Orthorhombic Li2ZnGe from first principles

This crystal was modelled from Na2ZnGe (Cmcm) by replacing Na by Li.

Structure relaxed by PBE in the program VASP. Relaxed separately: the machine-learned potential SevenNet-0.

Computing times, on virtual CPUs of a shared server
Method | k-points | One run
PBE (VASP) | 6×6×7 | 2.5 min on 1 CPU
SevenNet-0 | n/a | under 1 s on 1 CPU
One run is the wall time to compute the 8-atom cell from scratch, at fixed geometry with those k-points, plus any analysis of its bands, orbitals and charges, which differs between methods.

The density of states is a broadened average over interpolated bands, and can be 20% or more from the value at the Fermi level itself. In a related crystal, the density of states at E_F still moved on a denser k-mesh.

The crystal is orthorhombic (Cmcm). Its primitive cell in extended XYZ format, in Å:
8
Lattice="-3.3813 3.9791 0 3.3813 3.9791 0 0 0 -5.0424" pbc="T T T"
Li -1.073 1.431 -3.782
Li 1.073 6.527 -1.261
Li 1.073 1.431 -1.261
Li -1.073 6.527 -3.782
Zn 0 3.979 0
Zn 0 3.979 -2.521
Ge -2.148 3.979 -3.782
Ge 2.148 3.979 -1.261

Property | PBE | SevenNet-0
Formation energy (eV/atom) | −0.269 | −0.302
Volume per atom (Å³) | 16.96 | 17.02
Bulk modulus (GPa) | n/a | 34
Density of states at E_F (states/eV per atom) | 0.26 | n/a

It has no band gap in PBE, and the states at the Fermi level are mainly Ge p and Zn p.

A sample of this composition has been made, with a cell that fits F-43m (quoted by Waheed et al., 2025).

At 0 K, SevenNet-0 finds no imaginary vibration in a supercell of 64 atoms.